Computed properties of ZrCr2SiC4 (P3m1)

This crystal was derived from ZrMo2SiC4 (P3m1; itself made from SiC by substitution) by replacing Mo by Cr.

VASP relaxed the cell in r2SCAN, with PBE PAW potentials (C, Si, Cr, Zr_sv), a 520 eV cutoff, Gaussian smearing of 0.1 eV. That geometry also served for the hybrid HSE06 (VASP). A copy was also relaxed with PBEsol (VASP) and the machine-learned potential MACE-MPA-0.

Computing times, on virtual CPUs of a shared Intel Xeon server
Method | k-points | One run
r2SCAN (VASP) | 12×12×4 | 3.6 min on 1 CPU
PBEsol (VASP) | 12×12×4 | 1.8 min on 1 CPU
r2SCAN+SOC (VASP) | 12×12×4 | 9.8 min on 4 CPUs
MS-PBEl (VASP) | 12×12×4 | 4.1 min on 1 CPU
MS2 (VASP) | 12×12×4 | 5.3 min on 1 CPU
HSE06 (VASP) | 10×10×4 | 17 min on 16 CPUs
MACE-MPA-0 | n/a | under 1 s on 1 CPU
One run is the wall time to compute the 8-atom cell from scratch, at fixed geometry with those k-points, plus any analysis of its bands, orbitals and charges, which differs between methods. HSE06 (VASP) takes its exact exchange from every second k-point along each axis.

The properties listed below are for a state with no moment on Cr. The formation energy's elemental references include diamond-cubic C. HSE06 tends to make a metal's bands too wide and its moments too large, so a GGA is often nearer to measurement. The density of states is a broadened average over interpolated bands, and can be 20% or more from the value at the Fermi level itself.

The crystal is trigonal (P3m1). Its primitive cell in extended XYZ format, in Å:
8
Lattice="0 -2.8454 1.6428 0 2.8454 1.6428 -9.8691 0 0" pbc="T T T"
C -7.644 0 0
C -2.213 -0.948 1.643
C -4.376 0.948 1.643
C -0.144 0.948 1.643
Si -9.516 0 0
Zr -6.713 0.948 1.643
Cr -4.139 -0.948 1.643
Cr -2.284 0.948 1.643

At 0 K, MACE-MPA-0 finds no imaginary vibration in a supercell of 32 atoms. In r2SCAN it is unstable against its elements.

Method | Formation energy (eV/atom) | Volume per atom (Å³) | Bulk modulus (GPa) | Density of states at E_F (states/eV per atom)
r2SCAN | 0.116 | 11.53 | n/a | 0.48
HSE06 | n/a | n/a | n/a | 0.21
PBEsol | 0.124 | 11.29 | n/a | 0.50
MACE-MPA-0 | 0.216 | 11.35 | 148 | n/a

It has no band gap in r2SCAN, and the states at the Fermi level are mainly Cr d. It has none in HSE06 either.